Relaxed structures: TiOs

In TiOs, a fraction x of the Ti atoms was replaced by Zr. Every composition used one cell of 6 atoms with 3 of these sites, and the atoms and the lattice relaxed.

TiOs (R-3m), relaxed in PBEsol (VASP):
{"group": "R-3m", "cell": {"a": 4.328, "c": 5.304}, "sites": [["Os", "3a", 0, 0, 0], ["Ti", "3b", 0, 0, 0.5]]}

TiOs (R-3m), relaxed in LDA (GPAW):
{"group": "R-3m", "cell": {"a": 4.294, "c": 5.262}, "sites": [["Os", "3a", 0, 0, 0], ["Ti", "3b", 0, 0, 0.5]]}

ZrTi2Os3 (P-3m1), relaxed in PBEsol (VASP):
{"group": "P-3m1", "cell": {"a": 4.417, "c": 5.438}, "sites": [["Os", "1b", 0, 0, 0.5], ["Os", "2d", "1/3", "2/3", 0.1759], ["Ti", "2d", "1/3", "2/3", 0.6613], ["Zr", "1a", 0, 0, 0]]}

ZrTi2Os3 (P-3m1), relaxed in LDA (GPAW):
{"group": "P-3m1", "cell": {"a": 4.38, "c": 5.392}, "sites": [["Os", "1b", 0, 0, 0.5], ["Os", "2d", "1/3", "2/3", 0.1756], ["Ti", "2d", "1/3", "2/3", 0.6613], ["Zr", "1a", 0, 0, 0]]}

ZrOs (R-3m), relaxed in PBEsol (VASP):
{"group": "R-3m", "cell": {"a": 4.593, "c": 5.628}, "sites": [["Os", "3a", 0, 0, 0], ["Zr", "3b", 0, 0, 0.5]]}

ZrOs (R-3m), relaxed in LDA (GPAW):
{"group": "R-3m", "cell": {"a": 4.552, "c": 5.579}, "sites": [["Os", "3a", 0, 0, 0], ["Zr", "3b", 0, 0, 0.5]]}
